Relaxed structures: AlP

A uniaxial stress strained AlP along [110]. Positive strain is tensile. The atoms and the rest of the lattice relaxed, so that the only stress is the imposed one.

AlP (F-43m), relaxed in r2SCAN (VASP):
{"group": "F-43m", "cell": {"a": 5.472}, "sites": [["Al", "4a", 0, 0, 0], ["P", "4c", 0.25, 0.25, 0.25]]}

AlP (F-43m), relaxed in PBEsol+D3 (GPAW):
{"group": "F-43m", "cell": {"a": 5.451}, "sites": [["Al", "4a", 0, 0, 0], ["P", "4c", 0.25, 0.25, 0.25]]}

AlP (F-43m), relaxed in rSCAN (GPAW):
{"group": "F-43m", "cell": {"a": 5.472}, "sites": [["Al", "4a", 0, 0, 0], ["P", "4d", 0.25, 0.25, 0.75]]}

AlP (F-43m), -1% uniaxial strain along [110], relaxed in r2SCAN (VASP):
{"group": "Imm2", "cell": {"a": 3.831, "b": 3.87, "c": 5.498}, "sites": [["Al", "2a", 0, 0, 0.9993], ["P", "2b", 0, 0.5, 0.7507]]}

AlP (F-43m), -1% uniaxial strain along [110], relaxed in PBEsol (ABINIT):
{"group": "Imm2", "cell": {"a": 3.833, "b": 3.873, "c": 5.503}, "sites": [["Al", "2a", 0, 0, 0.0008], ["P", "2b", 0, 0.5, 0.2492]]}

AlP (F-43m), -1% uniaxial strain along [110], relaxed in PBEsol+D3 (GPAW):
{"group": "Imm2", "cell": {"a": 3.816, "b": 3.855, "c": 5.479}, "sites": [["Al", "2a", 0, 0, 0.9992], ["P", "2b", 0, 0.5, 0.7508]]}

AlP (F-43m), -1% uniaxial strain along [110], relaxed in rSCAN (GPAW):
{"group": "Imm2", "cell": {"a": 3.83, "b": 3.87, "c": 5.498}, "sites": [["Al", "2a", 0, 0, 0.9993], ["P", "2b", 0, 0.5, 0.7507]]}

AlP (F-43m), +1% uniaxial strain along [110], relaxed in r2SCAN (VASP):
{"group": "Imm2", "cell": {"a": 3.869, "b": 3.908, "c": 5.446}, "sites": [["Al", "2a", 0, 0, 0.9993], ["P", "2b", 0, 0.5, 0.7507]]}

AlP (F-43m), +1% uniaxial strain along [110], relaxed in PBEsol (ABINIT):
{"group": "Imm2", "cell": {"a": 3.871, "b": 3.911, "c": 5.448}, "sites": [["Al", "2a", 0, 0, 0.9992], ["P", "2b", 0, 0.5, 0.7508]]}

AlP (F-43m), +1% uniaxial strain along [110], relaxed in PBEsol+D3 (GPAW):
{"group": "Imm2", "cell": {"a": 3.854, "b": 3.893, "c": 5.422}, "sites": [["Al", "2a", 0, 0, 0.0008], ["P", "2b", 0, 0.5, 0.2492]]}

AlP (F-43m), +1% uniaxial strain along [110], relaxed in rSCAN (GPAW):
{"group": "Imm2", "cell": {"a": 3.868, "b": 3.908, "c": 5.445}, "sites": [["Al", "2a", 0, 0, 0.9993], ["P", "2b", 0, 0.5, 0.7507]]}

AlP (F-43m), +2% uniaxial strain along [110], relaxed in r2SCAN (VASP):
{"group": "Imm2", "cell": {"a": 3.869, "b": 3.947, "c": 5.419}, "sites": [["Al", "2a", 0, 0, 0.9986], ["P", "2b", 0, 0.5, 0.7514]]}

AlP (F-43m), +2% uniaxial strain along [110], relaxed in PBEsol (ABINIT):
{"group": "Imm2", "cell": {"a": 3.87, "b": 3.949, "c": 5.419}, "sites": [["Al", "2a", 0, 0, 0.9984], ["P", "2b", 0, 0.5, 0.7516]]}

AlP (F-43m), +2% uniaxial strain along [110], relaxed in PBEsol+D3 (GPAW):
{"group": "Imm2", "cell": {"a": 3.853, "b": 3.931, "c": 5.392}, "sites": [["Al", "2a", 0, 0, 0.0016], ["P", "2b", 0, 0.5, 0.2484]]}

AlP (F-43m), +2% uniaxial strain along [110], relaxed in rSCAN (GPAW):
{"group": "Imm2", "cell": {"a": 3.868, "b": 3.947, "c": 5.418}, "sites": [["Al", "2a", 0, 0, 0.9986], ["P", "2b", 0, 0.5, 0.7514]]}

AlP (F-43m), +2% uniaxial strain along [110], other dimensions held, relaxed in r2SCAN (VASP):
{"group": "Imm2", "cell": {"a": 3.87, "b": 3.947, "c": 5.472}, "sites": [["Al", "2a", 0, 0, 0.9987], ["P", "2b", 0, 0.5, 0.7513]]}

AlP (F-43m), +2% uniaxial strain along [110], other dimensions held, relaxed in PBEsol (ABINIT):
{"group": "Imm2", "cell": {"a": 3.872, "b": 3.949, "c": 5.476}, "sites": [["Al", "2a", 0, 0, 0.9985], ["P", "2b", 0, 0.5, 0.7515]]}

AlP (F-43m), +2% uniaxial strain along [110], other dimensions held, relaxed in PBEsol+D3 (GPAW):
{"group": "Imm2", "cell": {"a": 3.854, "b": 3.931, "c": 5.451}, "sites": [["Al", "2a", 0, 0, 0.9985], ["P", "2b", 0, 0.5, 0.7515]]}

AlP (F-43m), +2% uniaxial strain along [110], other dimensions held, relaxed in rSCAN (GPAW):
{"group": "Imm2", "cell": {"a": 3.869, "b": 3.947, "c": 5.472}, "sites": [["Al", "2a", 0, 0, 0.9986], ["P", "2b", 0, 0.5, 0.7514]]}
